Relaxed structures: TiCo4Al5

In TiCo4Al5, every Ti atom was replaced by Zr, Mo or Hf. Each began in the structure of TiCo4Al5, and the atoms and the lattice relaxed within its symmetry.

TiCo4Al5 (P4/mmm), relaxed in OFR2 (VASP):
{"group": "P4/mmm", "cell": {"a": 2.804, "c": 15.378}, "sites": [["Al", "1d", 0.5, 0.5, 0.5], ["Al", "2h", 0.5, 0.5, 0.1298], ["Al", "2h", 0.5, 0.5, 0.315], ["Co", "2g", 0, 0, 0.2234], ["Co", "2g", 0, 0, 0.4081], ["Ti", "1a", 0, 0, 0]]}

ZrCo4Al5 (P4/mmm), relaxed in PBEsol (VASP):
{"group": "P4/mmm", "cell": {"a": 2.85, "c": 15.591}, "sites": [["Al", "1d", 0.5, 0.5, 0.5], ["Al", "2h", 0.5, 0.5, 0.1392], ["Al", "2h", 0.5, 0.5, 0.3194], ["Co", "2g", 0, 0, 0.2296], ["Co", "2g", 0, 0, 0.4101], ["Zr", "1a", 0, 0, 0]]}

ZrCo4Al5 (P4/mmm), relaxed in OFR2 (VASP):
{"group": "P4/mmm", "cell": {"a": 2.844, "c": 15.6}, "sites": [["Al", "1d", 0.5, 0.5, 0.5], ["Al", "2h", 0.5, 0.5, 0.1397], ["Al", "2h", 0.5, 0.5, 0.3198], ["Co", "2g", 0, 0, 0.2301], ["Co", "2g", 0, 0, 0.4103], ["Zr", "1a", 0, 0, 0]]}

MoCo4Al5 (P4/mmm), relaxed in PBEsol (VASP):
{"group": "P4/mmm", "cell": {"a": 2.816, "c": 15.096}, "sites": [["Al", "1d", 0.5, 0.5, 0.5], ["Al", "2h", 0.5, 0.5, 0.1261], ["Al", "2h", 0.5, 0.5, 0.3122], ["Co", "2g", 0, 0, 0.2174], ["Co", "2g", 0, 0, 0.4061], ["Mo", "1a", 0, 0, 0]]}

MoCo4Al5 (P4/mmm), relaxed in OFR2 (VASP):
{"group": "P4/mmm", "cell": {"a": 2.811, "c": 15.08}, "sites": [["Al", "1d", 0.5, 0.5, 0.5], ["Al", "2h", 0.5, 0.5, 0.1265], ["Al", "2h", 0.5, 0.5, 0.3124], ["Co", "2g", 0, 0, 0.2178], ["Co", "2g", 0, 0, 0.4063], ["Mo", "1a", 0, 0, 0]]}

HfCo4Al5 (P4/mmm), relaxed in PBEsol (VASP):
{"group": "P4/mmm", "cell": {"a": 2.843, "c": 15.575}, "sites": [["Al", "1d", 0.5, 0.5, 0.5], ["Al", "2h", 0.5, 0.5, 0.1376], ["Al", "2h", 0.5, 0.5, 0.3187], ["Co", "2g", 0, 0, 0.2288], ["Co", "2g", 0, 0, 0.4099], ["Hf", "1a", 0, 0, 0]]}

HfCo4Al5 (P4/mmm), relaxed in OFR2 (VASP):
{"group": "P4/mmm", "cell": {"a": 2.836, "c": 15.572}, "sites": [["Al", "1d", 0.5, 0.5, 0.5], ["Al", "2h", 0.5, 0.5, 0.1378], ["Al", "2h", 0.5, 0.5, 0.319], ["Co", "2g", 0, 0, 0.2292], ["Co", "2g", 0, 0, 0.4101], ["Hf", "1a", 0, 0, 0]]}
